Relaxed structures: SrCuAs

Films of SrCuAs with (11-20) faces were cut to different thicknesses. Each has the bulk's composition, and bare surfaces. Indices refer to the conventional cell of the ordered crystal (P-6m2). The in-plane lattice was held at the bulk's, and all atoms relaxed.

SrCuAs (P-6m2), relaxed in r2SCAN+SOC:
{"group": "P-6m2", "cell": {"a": 4.208, "c": 4.39}, "sites": [["As", "1d", "1/3", "2/3", 0.5], ["Cu", "1b", 0, 0, 0.5], ["Sr", "1e", "2/3", "1/3", 0]]}

The (11-20) surface of SrCuAs (P-6m2), 4.2 Å film, relaxed in r2SCAN:
6
Lattice="4.3896 0 0 0 7.2892 0 0 0 15.0827" pbc="T T F"
Sr 0 3.764 6.532
As 2.195 6.091 6.53
Cu 2.195 1.08 6.731
Cu 2.195 4.724 8.352
Sr 0 0.119 8.551
As 2.195 2.446 8.553

The (11-20) surface of SrCuAs (P-6m2), 4.2 Å film, relaxed in PBEsol:
6
Lattice="4.3499 0 0 0 7.2154 0 0 0 15.0827" pbc="T T F"
As 2.175 6.031 6.51
Sr 0 3.707 6.551
Cu 2.175 1.086 6.732
Cu 2.175 4.693 8.351
Sr 0 0.099 8.531
As 2.175 2.423 8.573

The (11-20) surface of SrCuAs (P-6m2), 6.2 Å film, relaxed in r2SCAN:
9
Lattice="4.3896 0 0 0 7.2892 0 0 0 17.1653" pbc="T T F"
Sr 0 3.852 6.45
As 2.195 5.999 6.401
Cu 2.195 0.973 6.876
As 2.195 2.6 8.583
Cu 2.195 5.001 8.583
Sr 0 7.198 8.583
Cu 2.195 0.973 10.289
Sr 0 3.852 10.716
As 2.195 5.999 10.765

The (11-20) surface of SrCuAs (P-6m2), 6.2 Å film, relaxed in PBEsol:
9
Lattice="4.3499 0 0 0 7.2154 0 0 0 17.1653" pbc="T T F"
As 2.175 5.932 6.401
Sr 0 3.789 6.477
Cu 2.175 0.975 6.868
As 2.175 2.582 8.583
Cu 2.175 4.967 8.583
Sr 0 7.137 8.583
Cu 2.175 0.975 10.297
Sr 0 3.789 10.689
As 2.175 5.932 10.764

The (11-20) surface of SrCuAs (P-6m2), 8.3 Å film, relaxed in r2SCAN:
12
Lattice="4.3896 0 0 0 7.2892 0 0 0 19.248" pbc="T T F"
Sr 0 3.822 6.453
As 2.195 5.984 6.497
Cu 2.195 0.973 6.783
As 2.195 2.527 8.505
Cu 2.195 4.93 8.639
Sr 0 7.276 8.586
Cu 2.195 1.285 10.609
Sr 0 3.632 10.662
As 2.195 6.171 10.743
Cu 2.195 4.618 12.465
Sr 0 0.177 12.795
As 2.195 2.34 12.751

The (11-20) surface of SrCuAs (P-6m2), 8.3 Å film, relaxed in PBEsol:
12
Lattice="4.3499 0 0 0 7.2154 0 0 0 19.248" pbc="T T F"
Sr 0 3.765 6.489
As 2.175 5.917 6.506
Cu 2.175 0.971 6.791
As 2.175 2.506 8.521
Cu 2.175 4.888 8.644
Sr 0 7.207 8.592
Cu 2.175 1.28 10.604
Sr 0 3.599 10.656
As 2.175 6.114 10.727
Cu 2.175 4.579 12.457
As 2.175 2.31 12.742
Sr 0 0.157 12.759

The (11-20) surface of SrCuAs (P-6m2), 10.4 Å film, relaxed in r2SCAN:
15
Lattice="4.3896 0 0 0 7.2892 0 0 0 21.3307" pbc="T T F"
Sr 0 3.813 6.427
As 2.195 5.977 6.424
Cu 2.195 0.959 6.801
As 2.195 2.518 8.546
Cu 2.195 4.929 8.568
Sr 0 7.257 8.559
Cu 2.195 1.24 10.665
Sr 0 3.706 10.665
As 2.195 6.108 10.665
As 2.195 2.518 12.785
Cu 2.195 4.929 12.763
Sr 0 7.257 12.771
Cu 2.195 0.959 14.529
Sr 0 3.813 14.904
As 2.195 5.977 14.906

The (11-20) surface of SrCuAs (P-6m2), 10.4 Å film, relaxed in PBEsol:
15
Lattice="4.3499 0 0 0 7.2154 0 0 0 21.3307" pbc="T T F"
As 2.175 5.907 6.444
Sr 0 3.75 6.471
Cu 2.175 0.957 6.814
As 2.175 2.495 8.569
Cu 2.175 4.888 8.583
Sr 0 7.188 8.575
Cu 2.175 1.237 10.665
Sr 0 3.675 10.665
As 2.175 6.052 10.665
Cu 2.175 4.888 12.747
As 2.175 2.495 12.762
Sr 0 7.188 12.756
Cu 2.175 0.957 14.517
Sr 0 3.75 14.86
As 2.175 5.907 14.887

The (11-20) surface of SrCuAs (P-6m2), 10.4 Å film, relaxed in r2SCAN+SOC:
15
Lattice="4.3895 0 0 0 7.2888 0 0 0 21.3307" pbc="T T F"
Sr 0 3.812 6.427
As 2.195 5.976 6.425
Cu 2.195 0.959 6.801
As 2.195 2.518 8.546
Cu 2.195 4.929 8.568
Sr 0 7.257 8.559
Cu 2.195 1.24 10.665
Sr 0 3.706 10.665
As 2.195 6.108 10.665
As 2.195 2.518 12.785
Cu 2.195 4.929 12.762
Sr 0 7.257 12.772
Cu 2.195 0.959 14.53
Sr 0 3.812 14.903
As 2.195 5.976 14.906
